Monoclinic YNaSn2S4 from first principles

This crystal was built from YAgSn2S4 (P2/m) by replacing Ag by Na.

Structure relaxed by r2SCAN in the program VASP. Also run on that structure: the hybrid HSE06 (VASP). Relaxed separately: PBEsol (VASP).

Computing times, on virtual CPUs of a shared Intel Xeon server
Method | k-points | One run
r2SCAN (VASP) | 4×6×4 | 6.2 min on 2 CPUs
PBEsol (VASP) | 4×6×4 | 2.7 min on 1 CPU
M11 (VASP) | 2×4×2 | 5.9 min on 8 CPUs
HSE06 (VASP) | 3×4×3 | 5 min on 16 CPUs
One run is the wall time to compute the 8-atom cell from scratch, at fixed geometry with those k-points, plus any analysis of its bands, orbitals and charges, which differs between methods. Semilocal runs correct the energies, forces and stresses of HSE06 (VASP) for a coarse k-mesh, and a single run's time leaves them out.

The formation energy's elemental references include the S8 molecule. The HSE06 k-mesh is coarse, which can put its gap about 0.1 eV off.

Property | Method and value
Band gap (eV) | r2SCAN gives 1.03, HSE06 gives 1.35, PBEsol gives 0.66
Formation energy (eV/atom) | r2SCAN gives −1.206, PBEsol gives −1.099
Volume per atom (Å³) | r2SCAN gives 23.61, PBEsol gives 22.95
Harmonic-mean hole mass (m_e) | r2SCAN gives 0.39, PBEsol gives 0.37

In r2SCAN the gap is direct; the valence edge is mainly S p and Sn s; the conduction edge is mainly Y d and Sn p. M11 typically makes a semiconductor's gap 4.2 eV too wide. The hybrid M11 in the program VASP disagrees on the band gap, giving 5.45 eV.

At 0 K, the machine-learned potential SevenNet-l3i5 finds it unstable, with imaginary vibration at the zone centre (down to 49i cm⁻¹).

The crystal is monoclinic (P2/m). Its primitive cell in JSON:
{"lattice_angstrom": [[6.9418, 0.0, 0.0743], [0.0, 4.0389, 0.0], [-2.3081, 0.0, 6.7123]], "species": ["S", "S", "S", "S", "Y", "Na", "Sn", "Sn"], "fractional": [[0.2643, 0.0, 0.7674], [0.7357, 0.0, 0.2326], [0.26, 0.5, 0.2413], [0.74, 0.5, 0.7587], [0.5, 0.5, 0.0], [0.0, 0.0, 0.0], [0.0, 0.5, 0.5], [0.5, 0.0, 0.5]]}